SnNbMoSe6 (P3m1)

SnNbMoSe6 was derived from SnVMoSe6 (P3m1; itself made from SnSe2 by substitution) by replacing V by Nb.

Method
rev-vdW-DF2: plane-wave DFT (VASP), gave the structure

Computing times, on virtual CPUs of a shared server
Method | k-points | One run
rev-vdW-DF2 (VASP) | 10×10×2 | 2.4 min on 6 CPUs
One run is the wall time to compute the 9-atom cell from scratch, at fixed geometry with those k-points, plus any analysis of its bands, orbitals and charges, which differs between methods.

A machine-learned potential finds that this structure, once disturbed, distorts and gains at least 55 meV per atom. The density of states is a broadened average over interpolated bands, and can be 20% or more from the value at the Fermi level itself.

Structure
The crystal is trigonal (P3m1). Its primitive cell in extended XYZ format, in Å:
9
Lattice="3.5748 0 0 -1.7874 3.0958 0 0 0 18.3838" pbc="T T T"
Nb 0 0 12.187
Se 1.787 1.032 4.601
Se 0 2.064 1.726
Se 1.787 1.032 10.558
Se 0 2.064 7.741
Se 1.787 1.032 16.714
Se 0 2.064 13.812
Mo 0 0 6.17
Sn 0 0 0.026

Properties
Property | rev-vdW-DF2
Formation energy (eV/atom) | −0.466
Volume per atom (Å³) | 22.61
Density of states at E_F (states/eV per atom) | 0.43

It has no band gap in rev-vdW-DF2, and the states at the Fermi level are mainly Nb d, Mo d and Se p.